Relaxed structures: RbCa2Cl5

One point defect at a time was put into RbCa2Cl5: Cl vacancy (3-fold site); O interstitial; Cu interstitial. The perfect cell has 32 atoms. Its lattice was held, and the atoms relaxed.

A neutral Cl vacancy (3-fold site) in RbCa2Cl5 (Immm), 32-atom cell, spin-polarized, relaxed in HSE06:
31
Lattice="4.2747 7.0194 0 -4.2747 7.0194 0 4.2747 0 14.7795" pbc="T T T"
Rb 0.015 7.032 -0.001
Rb 4.26 7.032 -0.001
Cl 2.137 5.343 2.333
Cl -2.137 8.748 2.322
Cl 2.137 8.736 2.343
Cl -2.137 5.353 2.356
Ca -0.002 3.532 2.697
Ca 0.002 10.552 2.697
Ca -2.137 7.029 4.68
Ca 2.137 7.028 4.676
Cl 0.004 5.212 5.034
Cl 4.271 5.212 5.034
Cl -0.005 8.84 5.031
Cl 4.28 8.84 5.031
Rb 2.137 3.513 7.412
Cl 2.137 7.019 7.387
Rb 2.137 10.519 7.385
Cl 2.137 14.021 7.399
Cl 0.003 8.825 9.742
Cl 4.272 8.825 9.742
Cl 0.02 5.208 9.771
Cl 4.254 5.208 9.771
Ca 2.137 6.996 10.109
Ca 6.412 7.003 10.119
Ca 4.244 3.489 12.048
Ca 4.305 10.509 12.048
Cl 6.412 5.259 12.411
Cl 2.137 8.568 12.477
Cl 6.412 8.67 12.461
Cl 4.208 3.582 14.752
Cl 4.341 10.601 14.752

A neutral Cl vacancy (3-fold site) in RbCa2Cl5 (Immm), 32-atom cell, spin-polarized, relaxed in PBEsol:
31
Lattice="4.1965 6.9175 0 -4.1965 6.9175 0 4.1965 0 14.5003" pbc="T T T"
Rb 0.015 6.933 0.002
Rb 4.182 6.933 0.002
Cl -2.098 5.284 2.288
Cl 2.098 5.271 2.267
Cl -2.098 8.609 2.256
Cl 2.098 8.598 2.277
Ca -0.003 3.479 2.66
Ca 0.003 10.396 2.66
Ca -2.098 6.929 4.577
Ca 2.098 6.923 4.573
Cl 0.002 5.127 4.961
Cl 4.194 5.127 4.961
Cl -0.004 8.721 4.958
Cl 4.2 8.721 4.958
Cl 2.098 6.91 7.247
Rb 2.098 10.365 7.248
Rb 2.098 3.461 7.27
Cl 2.098 13.818 7.26
Cl 0.004 8.706 9.535
Cl 4.192 8.706 9.535
Cl 0.023 5.12 9.572
Cl 4.174 5.12 9.572
Ca 2.098 6.896 9.929
Ca 6.295 6.904 9.941
Ca 4.179 3.434 11.81
Ca 4.214 10.351 11.81
Cl 6.295 5.203 12.205
Cl 6.295 8.548 12.245
Cl 2.098 8.446 12.261
Cl 4.128 3.532 14.474
Cl 4.265 10.449 14.474

A neutral Cl vacancy (3-fold site) in RbCa2Cl5 (Immm), 32-atom cell, spin-polarized, relaxed in r2SCAN:
31
Lattice="4.2298 7.0047 0 -4.2298 7.0047 0 4.2298 0 14.6735" pbc="T T T"
Rb 0.02 7.027 0.008
Rb 4.21 7.027 0.008
Cl 2.115 5.341 2.298
Cl -2.115 5.353 2.32
Cl -2.115 8.723 2.284
Cl 2.115 8.71 2.308
Ca -0.003 3.526 2.684
Ca 0.003 10.531 2.684
Ca -2.115 7.016 4.641
Ca 2.115 7.013 4.639
Cl 0.003 5.192 5.019
Cl 4.227 5.192 5.019
Cl -0.004 8.831 5.014
Cl 4.234 8.831 5.014
Cl 2.115 7.002 7.334
Rb 2.115 10.498 7.339
Cl 2.115 13.998 7.345
Rb 2.115 3.502 7.356
Cl 0.015 5.185 9.675
Cl 4.215 5.185 9.675
Cl 0.004 8.812 9.653
Cl 4.226 8.812 9.653
Ca 2.115 6.976 10.044
Ca 6.345 6.989 10.051
Ca 4.199 3.481 11.953
Ca 4.26 10.485 11.953
Cl 6.345 5.258 12.345
Cl 2.115 8.542 12.407
Cl 6.345 8.64 12.392
Cl 4.163 3.575 14.646
Cl 4.296 10.58 14.646

A neutral O interstitial in RbCa2Cl5 (Immm), 32-atom cell, relaxed in HSE06:
33
Lattice="4.2747 7.0194 0 -4.2747 7.0194 0 4.2747 0 14.7795" pbc="T T T"
Cl 0.014 3.486 0.007
Cl 0.115 10.505 0.007
Rb -4.146 7.019 0.097
Rb 0.001 7.019 0.097
Cl -2.073 5.319 2.348
Cl 2.202 5.32 2.327
Cl -2.073 8.713 2.323
Cl 2.202 8.711 2.367
Ca 0.069 3.508 2.707
Ca 0.061 10.527 2.707
Ca -2.073 7.014 4.631
Ca 2.202 7.024 4.68
Cl 0.08 5.205 5.024
Cl 4.324 5.205 5.024
Cl 0.048 8.833 5.028
Cl 4.356 8.833 5.028
Cl -2.073 6.946 7.305
Rb 2.202 10.499 7.342
Rb 2.202 3.528 7.439
Cl 2.202 7.091 7.39
Cl 0.108 5.238 9.715
Cl 4.296 5.238 9.715
Cl -0.033 8.84 9.74
Cl 4.437 8.84 9.74
Ca 6.477 6.945 9.952
Ca 2.202 7.168 10.122
Ca 4.279 3.686 12.065
Ca 4.4 10.705 12.065
O 2.202 2.818 12.177
Cl 2.202 8.993 12.309
Cl 6.477 5.428 12.491
Cl 2.202 5.7 12.513
Cl 6.477 8.228 12.485

A neutral O interstitial in RbCa2Cl5 (Immm), 32-atom cell, relaxed in PBEsol:
33
Lattice="4.1965 6.9175 0 -4.1965 6.9175 0 4.1965 0 14.5003" pbc="T T T"
Cl 0.024 3.439 0.009
Cl 0.103 10.356 0.009
Rb -4.068 6.919 0.094
Rb -0.001 6.919 0.094
Cl -2.035 5.252 2.277
Cl 2.162 5.256 2.268
Cl -2.035 8.582 2.259
Cl 2.162 8.578 2.296
Ca 0.067 3.46 2.671
Ca 0.06 10.377 2.671
Ca -2.035 6.917 4.523
Ca 2.162 6.924 4.576
Cl 0.073 5.124 4.954
Cl 4.25 5.124 4.954
Cl 0.05 8.718 4.954
Cl 4.274 8.718 4.954
Cl -2.035 6.874 7.161
Cl 2.162 6.985 7.248
Rb 2.162 10.352 7.211
Rb 2.162 3.476 7.284
Cl 0.103 5.156 9.501
Cl 4.221 5.156 9.501
Cl -0.024 8.728 9.545
Cl 4.347 8.728 9.545
Ca 6.358 6.845 9.768
Ca 2.162 7.058 9.939
Ca 4.21 3.621 11.823
Ca 4.311 10.538 11.823
O 2.162 2.782 11.969
Cl 2.162 8.833 12.122
Cl 6.358 5.363 12.291
Cl 2.162 5.596 12.283
Cl 6.358 8.063 12.255

A neutral O interstitial in RbCa2Cl5 (Immm), 32-atom cell, relaxed in r2SCAN:
33
Lattice="4.2298 7.0047 0 -4.2298 7.0047 0 4.2298 0 14.6735" pbc="T T T"
Cl 0.017 3.477 0.005
Cl 0.111 10.481 0.005
Rb -4.1 7.007 0.09
Rb -0.002 7.007 0.09
Cl -2.051 5.318 2.31
Cl 2.179 5.319 2.293
Cl -2.051 8.69 2.291
Cl 2.179 8.684 2.326
Ca 0.067 3.502 2.694
Ca 0.061 10.507 2.694
Ca -2.051 7.003 4.591
Ca 2.179 7.01 4.64
Cl 0.075 5.188 5.01
Cl 4.283 5.188 5.01
Cl 0.051 8.827 5.011
Cl 4.307 8.827 5.011
Cl -2.051 6.962 7.254
Cl 2.179 7.065 7.337
Rb 2.179 10.484 7.304
Rb 2.179 3.52 7.37
Cl 0.098 5.219 9.622
Cl 4.26 5.219 9.622
Cl -0.02 8.834 9.66
Cl 4.378 8.834 9.66
Ca 6.409 6.939 9.887
Ca 2.179 7.141 10.053
Ca 4.252 3.669 11.97
Ca 4.336 10.673 11.97
O 2.179 2.826 12.085
Cl 2.179 8.938 12.268
Cl 6.409 5.422 12.433
Cl 2.179 5.667 12.424
Cl 6.409 8.207 12.402

A neutral Cu interstitial in RbCa2Cl5 (Immm), 32-atom cell, spin-polarized, relaxed in HSE06:
33
Lattice="4.2747 7.0194 0 -4.2747 7.0194 0 4.2747 0 14.7795" pbc="T T T"
Cu 2.187 10.532 0.487
Cl 2.187 5.447 2.125
Cl -2.088 8.595 2.128
Cl -2.088 5.26 2.239
Cl 2.187 8.781 2.238
Ca 0.298 3.511 2.94
Ca -0.2 10.53 2.94
Ca 2.187 6.846 4.629
Ca -2.088 7.197 4.632
Cl -0.104 5.276 5.031
Cl 4.477 5.276 5.031
Cl 0.204 8.767 5.033
Cl 4.17 8.767 5.033
Rb 2.187 3.51 7.144
Rb 2.187 10.532 7.258
Cl 2.187 0.125 7.357
Cl 2.187 6.895 7.355
Cl 0.015 5.21 9.678
Cl 4.358 5.21 9.678
Cl 0.083 8.83 9.678
Cl 4.291 8.83 9.678
Ca 2.187 6.997 10.024
Ca 6.461 7.043 10.027
Ca 4.347 3.51 11.918
Ca 4.301 10.529 11.918
Cl 2.187 5.301 12.361
Cl 6.461 5.319 12.393
Cl 2.187 8.72 12.392
Cl 6.461 8.738 12.361
Cl 4.349 3.509 14.706
Cl 4.3 10.528 14.706
Rb 0.049 7.019 14.774
Rb 4.324 7.019 14.774

A neutral Cu interstitial in RbCa2Cl5 (Immm), 32-atom cell, spin-polarized, relaxed in PBEsol:
33
Lattice="4.1965 6.9175 0 -4.1965 6.9175 0 4.1965 0 14.5003" pbc="T T T"
Cu 2.147 10.377 0.522
Cl 2.147 5.347 2.076
Cl -2.05 8.49 2.076
Cl -2.05 5.205 2.192
Cl 2.147 8.632 2.193
Ca 0.256 3.46 2.857
Ca -0.159 10.377 2.857
Ca 2.147 6.755 4.531
Ca -2.05 7.083 4.531
Cl -0.087 5.178 4.958
Cl 4.38 5.178 4.958
Cl 0.184 8.66 4.959
Cl 4.109 8.66 4.959
Rb 2.147 3.46 7.025
Rb 2.147 10.379 7.126
Cl 2.147 0.103 7.216
Cl 2.147 6.815 7.216
Cl 0.022 5.125 9.468
Cl 4.272 5.125 9.468
Cl 0.075 8.711 9.468
Cl 4.219 8.711 9.468
Ca 2.147 6.9 9.85
Ca 6.343 6.936 9.85
Ca 4.259 3.459 11.679
Ca 4.231 10.377 11.679
Cl 2.147 5.239 12.152
Cl 6.343 5.247 12.178
Cl 2.147 8.589 12.178
Cl 6.343 8.597 12.152
Cl 4.264 3.459 14.432
Cl 4.226 10.376 14.432
Rb 0.049 6.918 14.481
Rb 4.245 6.918 14.481

A neutral Cu interstitial in RbCa2Cl5 (Immm), 32-atom cell, spin-polarized, relaxed in r2SCAN:
33
Lattice="4.2298 7.0047 0 -4.2298 7.0047 0 4.2298 0 14.6735" pbc="T T T"
Cu 2.164 10.508 0.483
Cl 2.164 5.439 2.096
Cl -2.066 8.571 2.097
Cl -2.066 5.255 2.214
Cl 2.164 8.756 2.215
Ca 0.287 3.503 2.903
Ca -0.189 10.508 2.903
Ca 2.164 6.852 4.585
Ca -2.066 7.161 4.585
Cl -0.086 5.249 5.017
Cl 4.414 5.249 5.017
Cl 0.184 8.763 5.018
Cl 4.143 8.763 5.018
Rb 2.164 3.503 7.108
Rb 2.164 10.51 7.218
Cl 2.164 0.102 7.303
Cl 2.164 6.903 7.302
Cl 0.023 5.189 9.588
Cl 4.304 5.189 9.588
Cl 0.074 8.822 9.587
Cl 4.253 8.822 9.587
Ca 2.164 6.987 9.957
Ca 6.394 7.024 9.958
Ca 4.296 3.503 11.831
Ca 4.261 10.508 11.831
Cl 2.164 5.303 12.297
Cl 6.394 5.315 12.321
Cl 2.164 8.695 12.321
Cl 6.394 8.707 12.298
Cl 4.307 3.502 14.606
Cl 4.25 10.507 14.606
Rb 0.049 7.005 14.656
Rb 4.279 7.005 14.656
